Trigonal Ag5In from first principles

The starting structure is a calculated one, made by putting other elements into a structure from the Materials Project or the Crystallography Open Database and relaxing it with the learned potential PET-OMat.

The DFT code relaxed the cell in r2SCAN, with the DFT code's soft PAW datasets, plane waves to 500 eV, Gaussian smearing of 0.1 eV. A copy was also relaxed with the hybrid HSE06.

Computing times, on virtual CPUs of a shared AMD EPYC server
Method | k-points | One run
r2SCAN | 10×10×10 | 1.9 min on 1 CPU
r2SCAN+SOC | 10×10×10 | 1.9 min on 2 CPUs
HSE06 | 8×8×8 | 58 s on 8 CPUs
One run is the wall time to compute the 6-atom cell from scratch, at fixed geometry with those k-points, plus any analysis of its bands, orbitals and charges, which differs between methods.

The plasma energy is the unscreened one, from the bands' slopes on the Fermi surface, which was sampled on a fine grid of its own, and not on the k-mesh. It is not the plasmon's energy, which is shifted by transitions between bands. Among metals that have been measured, Drude fits to optical data mostly come within 10% of such values for simple and noble metals. They are up to about 40% lower for transition metals and their compounds, and lower still for strongly correlated ones. The mean over directions is a root mean square. The resistivity is only the part that phonons cause in a perfect, ordered crystal, by the Boltzmann equation with harmonic phonons and no thermal expansion. In tests, half of 74 compounds measured 1.1 to 2 times r2SCAN's value, or 1.2 to 2.1 times PBEsol's, in part from their defects. A quarter measured more, carbides often several times as much, and a few about a third less than was computed. The mean over directions is the inverse of the mean conductivity, and is near a polycrystal's value. HSE06 tends to make a metal's bands too wide and its moments too large, so a GGA is often nearer to measurement.

Trigonal, R32 (No. 155, hexagonal axes), with a = 5.069 Å, c = 14.515 Å
Ag 6c (0, 0, 0.1662), 9d (0, 0.3328, 0)
In 3b (0, 0, 1/2)

Property | Method and value
Formation energy (eV/atom) | r2SCAN gives −0.042, HSE06 gives −0.055
Volume per atom (Å³) | r2SCAN gives 17.94, HSE06 gives 18.32
Resistivity from phonons at 300 K (mean over directions), in μΩ cm | r2SCAN gives 4.91
Drude plasma energy (mean over directions), in eV | r2SCAN gives 7.25

It has no band gap in r2SCAN. It has none in HSE06 either.

At 0 K, r2SCAN finds no imaginary vibration in a supercell of 48 atoms.